Relaxed structures: MoPt2Si3

A uniaxial stress strained MoPt2Si3 along [001]. Positive strain is tensile. The atoms and the rest of the lattice relaxed, so that the only stress is the imposed one.

MoPt2Si3 (Pmc21), -0.75% uniaxial strain along [001], relaxed in PBE (VASP):
{"group": "Pmc2_1", "cell": {"a": 3.525, "b": 9.251, "c": 5.483}, "sites": [["Mo", "2a", 0, 0.3953, 0.5004], ["Pt", "2a", 0, 0.2862, 0.0004], ["Pt", "2b", 0.5, 0.0306, 0.9981], ["Si", "2a", 0, 0.1261, 0.6556], ["Si", "2b", 0.5, 0.2227, 0.3161], ["Si", "2b", 0.5, 0.4353, 0.8281]]}

MoPt2Si3 (Pmc21), -1.5% uniaxial strain along [001], relaxed in PBE (VASP):
{"group": "Pmc2_1", "cell": {"a": 3.536, "b": 9.258, "c": 5.441}, "sites": [["Mo", "2a", 0, 0.3954, 0.5005], ["Pt", "2a", 0, 0.2863, 0.0008], ["Pt", "2b", 0.5, 0.0308, 0.9971], ["Si", "2a", 0, 0.1257, 0.6551], ["Si", "2b", 0.5, 0.2229, 0.3161], ["Si", "2b", 0.5, 0.4352, 0.8291]]}

MoPt2Si3 (Pmc21), -2.25% uniaxial strain along [001], relaxed in PBE (VASP):
{"group": "Pmc2_1", "cell": {"a": 3.547, "b": 9.266, "c": 5.4}, "sites": [["Mo", "2a", 0, 0.3956, 0.5006], ["Pt", "2a", 0, 0.2864, 0.0011], ["Pt", "2b", 0.5, 0.031, 0.9962], ["Si", "2a", 0, 0.1253, 0.6546], ["Si", "2b", 0.5, 0.2232, 0.3162], ["Si", "2b", 0.5, 0.435, 0.8301]]}

MoPt2Si3 (Pmc21), -2.25% uniaxial strain along [001], other dimensions held, relaxed in PBE (VASP):
{"group": "Pmc2_1", "cell": {"a": 3.513, "b": 9.248, "c": 5.4}, "sites": [["Mo", "2a", 0, 0.3953, 0.5008], ["Pt", "2a", 0, 0.2865, 0.0014], ["Pt", "2b", 0.5, 0.0314, 0.9951], ["Si", "2a", 0, 0.1258, 0.6549], ["Si", "2b", 0.5, 0.2226, 0.3171], ["Si", "2b", 0.5, 0.4357, 0.8294]]}
